Relaxed structures: WCo4NiSi9

A uniaxial stress strained WCo4NiSi9 along [1-100]. Positive strain is tensile. Indices refer to the conventional cell of the ordered crystal (R3m). The atoms and the rest of the lattice relaxed, so that the only stress is the imposed one.

WCo4NiSi9 (R3m), relaxed in PBEsol:
{"group": "R3m", "cell": {"a": 3.783, "c": 46.844}, "sites": [["Co", "3a", 0, 0, 0.3988], ["Co", "3a", 0, 0, 0.6015], ["Co", "3a", 0, 0, 0.7987], ["Co", "3a", 0, 0, 0.9999], ["Ni", "3a", 0, 0, 0.2014], ["Si", "3a", 0, 0, 0.0486], ["Si", "3a", 0, 0, 0.2527], ["Si", "3a", 0, 0, 0.3493], ["Si", "3a", 0, 0, 0.447], ["Si", "3a", 0, 0, 0.5538], ["Si", "3a", 0, 0, 0.6509], ["Si", "3a", 0, 0, 0.7468], ["Si", "3a", 0, 0, 0.8504], ["Si", "3a", 0, 0, 0.9512], ["W", "3a", 0, 0, 0.1488]]}

WCo4NiSi9 (R3m), -1.2% uniaxial strain along [1-100], relaxed in r2SCAN:
{"group": "Cm", "cell": {"a": 6.479, "b": 3.803, "c": 15.815, "beta": 97.6}, "sites": [["Co", "2a", 0.0003, 0, 0.9998], ["Co", "2a", 0.1011, 0.5, 0.8038], ["Co", "2a", 0.2984, 0.5, 0.3968], ["Co", "2a", 0.3997, 0, 0.1968], ["Ni", "2a", 0.2007, 0, 0.6039], ["Si", "2a", 0.048, 0, 0.1452], ["Si", "2a", 0.0546, 0.5, 0.662], ["Si", "2a", 0.1497, 0.5, 0.952], ["Si", "2a", 0.2487, 0.5, 0.2401], ["Si", "2a", 0.2511, 0, 0.7579], ["Si", "2a", 0.3486, 0.5, 0.5523], ["Si", "2a", 0.3511, 0, 0.0483], ["Si", "2a", 0.446, 0, 0.3402], ["Si", "2a", 0.4525, 0.5, 0.8542], ["W", "2a", 0.1495, 0, 0.4466]]}

WCo4NiSi9 (R3m), -1.2% uniaxial strain along [1-100], relaxed in PBEsol:
{"group": "Cm", "cell": {"a": 6.473, "b": 3.799, "c": 15.801, "beta": 97.62}, "sites": [["Co", "2a", 0.0004, 0, 0.9999], ["Co", "2a", 0.1013, 0.5, 0.8044], ["Co", "2a", 0.2981, 0.5, 0.3957], ["Co", "2a", 0.3997, 0, 0.1965], ["Ni", "2a", 0.2008, 0, 0.6044], ["Si", "2a", 0.048, 0, 0.1456], ["Si", "2a", 0.0545, 0.5, 0.6618], ["Si", "2a", 0.1498, 0.5, 0.9523], ["Si", "2a", 0.2489, 0.5, 0.2407], ["Si", "2a", 0.2511, 0, 0.7577], ["Si", "2a", 0.3481, 0.5, 0.551], ["Si", "2a", 0.3512, 0, 0.0483], ["Si", "2a", 0.4461, 0, 0.3408], ["Si", "2a", 0.4525, 0.5, 0.8541], ["W", "2a", 0.1496, 0, 0.4467]]}

WCo4NiSi9 (R3m), -2.4% uniaxial strain along [1-100], relaxed in r2SCAN:
{"group": "Cm", "cell": {"a": 6.4, "b": 3.818, "c": 15.857, "beta": 97.25}, "sites": [["Co", "2a", 0.0008, 0, 0.9999], ["Co", "2a", 0.1009, 0.5, 0.8038], ["Co", "2a", 0.2978, 0.5, 0.3965], ["Co", "2a", 0.4005, 0, 0.1969], ["Ni", "2a", 0.2002, 0, 0.604], ["Si", "2a", 0.0473, 0, 0.1448], ["Si", "2a", 0.0552, 0.5, 0.6623], ["Si", "2a", 0.1485, 0.5, 0.9515], ["Si", "2a", 0.2494, 0, 0.7575], ["Si", "2a", 0.2508, 0.5, 0.2406], ["Si", "2a", 0.3463, 0.5, 0.5521], ["Si", "2a", 0.353, 0, 0.0488], ["Si", "2a", 0.4452, 0, 0.3399], ["Si", "2a", 0.4538, 0.5, 0.8548], ["W", "2a", 0.1503, 0, 0.4468]]}

WCo4NiSi9 (R3m), -2.4% uniaxial strain along [1-100], relaxed in PBEsol:
{"group": "Cm", "cell": {"a": 6.395, "b": 3.815, "c": 15.846, "beta": 97.28}, "sites": [["Co", "2a", 0.0009, 0, 0], ["Co", "2a", 0.1011, 0.5, 0.8044], ["Co", "2a", 0.2976, 0.5, 0.3953], ["Co", "2a", 0.4004, 0, 0.1966], ["Ni", "2a", 0.2002, 0, 0.6046], ["Si", "2a", 0.0473, 0, 0.1452], ["Si", "2a", 0.0552, 0.5, 0.6621], ["Si", "2a", 0.1487, 0.5, 0.9517], ["Si", "2a", 0.2494, 0, 0.7573], ["Si", "2a", 0.2511, 0.5, 0.2413], ["Si", "2a", 0.3457, 0.5, 0.5507], ["Si", "2a", 0.353, 0, 0.0488], ["Si", "2a", 0.4452, 0, 0.3405], ["Si", "2a", 0.4539, 0.5, 0.8547], ["W", "2a", 0.1504, 0, 0.447]]}

WCo4NiSi9 (R3m), -3.6% uniaxial strain along [1-100], relaxed in r2SCAN:
{"group": "Cm", "cell": {"a": 6.322, "b": 3.832, "c": 15.903, "beta": 96.89}, "sites": [["Co", "2a", 0.0012, 0, 0], ["Co", "2a", 0.1009, 0.5, 0.8038], ["Co", "2a", 0.2972, 0.5, 0.396], ["Co", "2a", 0.4011, 0, 0.1969], ["Ni", "2a", 0.1996, 0, 0.6041], ["Si", "2a", 0.0465, 0, 0.1444], ["Si", "2a", 0.056, 0.5, 0.6627], ["Si", "2a", 0.1475, 0.5, 0.9509], ["Si", "2a", 0.2479, 0, 0.7571], ["Si", "2a", 0.2529, 0.5, 0.2412], ["Si", "2a", 0.3439, 0.5, 0.5517], ["Si", "2a", 0.3548, 0, 0.0493], ["Si", "2a", 0.4443, 0, 0.3395], ["Si", "2a", 0.4552, 0.5, 0.8554], ["W", "2a", 0.1511, 0, 0.447]]}

WCo4NiSi9 (R3m), -3.6% uniaxial strain along [1-100], relaxed in PBEsol:
{"group": "Cm", "cell": {"a": 6.316, "b": 3.828, "c": 15.899, "beta": 96.93}, "sites": [["Co", "2a", 0.0013, 0, 0.0001], ["Co", "2a", 0.101, 0.5, 0.8044], ["Co", "2a", 0.2972, 0.5, 0.3947], ["Co", "2a", 0.4011, 0, 0.1966], ["Ni", "2a", 0.1994, 0, 0.6047], ["Si", "2a", 0.0466, 0, 0.1447], ["Si", "2a", 0.0559, 0.5, 0.6625], ["Si", "2a", 0.1476, 0.5, 0.9512], ["Si", "2a", 0.2477, 0, 0.7568], ["Si", "2a", 0.2533, 0.5, 0.2419], ["Si", "2a", 0.3432, 0.5, 0.5503], ["Si", "2a", 0.3549, 0, 0.0493], ["Si", "2a", 0.4443, 0, 0.3401], ["Si", "2a", 0.4552, 0.5, 0.8553], ["W", "2a", 0.1513, 0, 0.4473]]}

WCo4NiSi9 (R3m), -3.6% uniaxial strain along [1-100], other dimensions held, relaxed in r2SCAN:
{"group": "Cm", "cell": {"a": 6.322, "b": 3.786, "c": 15.772, "beta": 97.68}, "sites": [["Co", "2a", 0.0007, 0, 0.9999], ["Co", "2a", 0.1019, 0.5, 0.8039], ["Co", "2a", 0.2968, 0.5, 0.3957], ["Co", "2a", 0.3997, 0, 0.1966], ["Ni", "2a", 0.2011, 0, 0.6046], ["Si", "2a", 0.0454, 0, 0.1446], ["Si", "2a", 0.0566, 0.5, 0.6624], ["Si", "2a", 0.1474, 0.5, 0.9512], ["Si", "2a", 0.2492, 0, 0.7572], ["Si", "2a", 0.2515, 0.5, 0.2412], ["Si", "2a", 0.3462, 0.5, 0.5524], ["Si", "2a", 0.354, 0, 0.049], ["Si", "2a", 0.4433, 0, 0.3393], ["Si", "2a", 0.4557, 0.5, 0.8549], ["W", "2a", 0.1506, 0, 0.4471]]}

WCo4NiSi9 (R3m), -3.6% uniaxial strain along [1-100], other dimensions held, relaxed in PBEsol:
{"group": "Cm", "cell": {"a": 6.316, "b": 3.783, "c": 15.756, "beta": 97.68}, "sites": [["Co", "2a", 0.0008, 0, 0], ["Co", "2a", 0.1019, 0.5, 0.8045], ["Co", "2a", 0.2967, 0.5, 0.3945], ["Co", "2a", 0.3997, 0, 0.1963], ["Ni", "2a", 0.201, 0, 0.6052], ["Si", "2a", 0.0456, 0, 0.145], ["Si", "2a", 0.0565, 0.5, 0.6622], ["Si", "2a", 0.1475, 0.5, 0.9515], ["Si", "2a", 0.2491, 0, 0.757], ["Si", "2a", 0.2518, 0.5, 0.2418], ["Si", "2a", 0.3455, 0.5, 0.5511], ["Si", "2a", 0.354, 0, 0.0489], ["Si", "2a", 0.4434, 0, 0.34], ["Si", "2a", 0.4556, 0.5, 0.8548], ["W", "2a", 0.1507, 0, 0.4473]]}
